Relaxed structures: RhPt2

One point defect at a time was put into RhPt2: Rh vacancy; Pt vacancy; H interstitial. The perfect cell has 27 atoms. Its lattice was held, and the atoms relaxed.

RhPt2 (I4/mmm), relaxed in r2SCAN+D3(BJ):
{"group": "I4/mmm", "cell": {"a": 2.743, "c": 11.63}, "sites": [["Pt", "4e", 0, 0, 0.3367], ["Rh", "2a", 0, 0, 0]]}

A neutral Rh vacancy in RhPt2 (I4/mmm), 27-atom cell, relaxed in r2SCAN:
{"group": "I4/mmm", "cell": {"a": 8.262, "c": 11.684}, "sites": [["Pt", "4e", 0, 0, 0.3346], ["Pt", "16m", 0.163, 0.163, 0.1577], ["Pt", "16n", 0, 0.3324, 0.3356], ["Rh", "8h", 0.1674, 0.1674, 0.5], ["Rh", "8i", 0, 0.3297, 0]]}

A neutral Rh vacancy in RhPt2 (I4/mmm), 27-atom cell, relaxed in PBEsol:
{"group": "I4/mmm", "cell": {"a": 8.217, "c": 11.615}, "sites": [["Pt", "4e", 0, 0, 0.3343], ["Pt", "16m", 0.1631, 0.1631, 0.1579], ["Pt", "16n", 0, 0.3322, 0.3352], ["Rh", "8h", 0.1674, 0.1674, 0.5], ["Rh", "8i", 0, 0.3315, 0]]}

A neutral Rh vacancy in RhPt2 (I4/mmm), 27-atom cell, relaxed in r2SCAN+D3(BJ):
{"group": "I4/mmm", "cell": {"a": 8.228, "c": 11.63}, "sites": [["Pt", "4e", 0, 0, 0.3346], ["Pt", "16m", 0.1629, 0.1629, 0.1576], ["Pt", "16n", 0, 0.3324, 0.3356], ["Rh", "8h", 0.1674, 0.1674, 0.5], ["Rh", "8i", 0, 0.3297, 0]]}

A neutral Pt vacancy in RhPt2 (I4/mmm), 27-atom cell, relaxed in r2SCAN:
{"group": "I4mm", "cell": {"a": 8.262, "c": 11.684}, "sites": [["Pt", "2a", 0, 0, 0.3307], ["Pt", "8c", 0.1631, 0.1631, 0.8332], ["Pt", "8c", 0.1681, 0.1681, 0.5039], ["Pt", "8d", 0, 0.3235, 0.0036], ["Pt", "8d", 0, 0.334, 0.3299], ["Rh", "2a", 0, 0, 0.6679], ["Rh", "8c", 0.1606, 0.1606, 0.1628], ["Rh", "8d", 0, 0.3345, 0.6661]]}

A neutral Pt vacancy in RhPt2 (I4/mmm), 27-atom cell, relaxed in PBEsol:
{"group": "I4mm", "cell": {"a": 8.217, "c": 11.615}, "sites": [["Pt", "2a", 0, 0, 0.3306], ["Pt", "8c", 0.1635, 0.1635, 0.8327], ["Pt", "8c", 0.1682, 0.1682, 0.5038], ["Pt", "8d", 0, 0.3238, 0.0033], ["Pt", "8d", 0, 0.334, 0.3304], ["Rh", "2a", 0, 0, 0.6678], ["Rh", "8c", 0.1613, 0.1613, 0.1635], ["Rh", "8d", 0, 0.3348, 0.666]]}

A neutral Pt vacancy in RhPt2 (I4/mmm), 27-atom cell, relaxed in r2SCAN+D3(BJ):
{"group": "I4mm", "cell": {"a": 8.228, "c": 11.63}, "sites": [["Pt", "2a", 0, 0, 0.3308], ["Pt", "8c", 0.163, 0.163, 0.8333], ["Pt", "8c", 0.168, 0.168, 0.5039], ["Pt", "8d", 0, 0.3234, 0.0035], ["Pt", "8d", 0, 0.334, 0.33], ["Rh", "2a", 0, 0, 0.6678], ["Rh", "8c", 0.1605, 0.1605, 0.1628], ["Rh", "8d", 0, 0.3344, 0.6661]]}

A neutral H interstitial in RhPt2 (I4/mmm), 27-atom cell, relaxed in r2SCAN:
{"group": "I4mm", "cell": {"a": 8.262, "c": 11.684}, "sites": [["H", "2a", 0, 0, 0.8124], ["Pt", "2a", 0, 0, 0.0073], ["Pt", "2a", 0, 0, 0.3305], ["Pt", "8c", 0.1669, 0.1669, 0.5041], ["Pt", "8c", 0.1698, 0.1698, 0.8316], ["Pt", "8d", 0, 0.3335, 0.3306], ["Pt", "8d", 0, 0.3338, 0.0046], ["Rh", "2a", 0, 0, 0.6634], ["Rh", "8c", 0.1669, 0.1669, 0.1674], ["Rh", "8d", 0, 0.3343, 0.667]]}

A neutral H interstitial in RhPt2 (I4/mmm), 27-atom cell, relaxed in PBEsol:
{"group": "I4mm", "cell": {"a": 8.217, "c": 11.615}, "sites": [["H", "2a", 0, 0, 0.8165], ["Pt", "2a", 0, 0, 0.0067], ["Pt", "2a", 0, 0, 0.3307], ["Pt", "8c", 0.1669, 0.1669, 0.5039], ["Pt", "8c", 0.1698, 0.1698, 0.8315], ["Pt", "8d", 0, 0.3335, 0.3307], ["Pt", "8d", 0, 0.3338, 0.0042], ["Rh", "2a", 0, 0, 0.6634], ["Rh", "8c", 0.1668, 0.1668, 0.1672], ["Rh", "8d", 0, 0.3343, 0.6669]]}

A neutral H interstitial in RhPt2 (I4/mmm), 27-atom cell, relaxed in r2SCAN+D3(BJ):
{"group": "I4mm", "cell": {"a": 8.228, "c": 11.63}, "sites": [["H", "2a", 0, 0, 0.8135], ["Pt", "2a", 0, 0, 0.0071], ["Pt", "2a", 0, 0, 0.3306], ["Pt", "8c", 0.1669, 0.1669, 0.504], ["Pt", "8c", 0.1697, 0.1697, 0.8316], ["Pt", "8d", 0, 0.3335, 0.3306], ["Pt", "8d", 0, 0.3338, 0.0045], ["Rh", "2a", 0, 0, 0.6635], ["Rh", "8c", 0.1669, 0.1669, 0.1673], ["Rh", "8d", 0, 0.3342, 0.667]]}
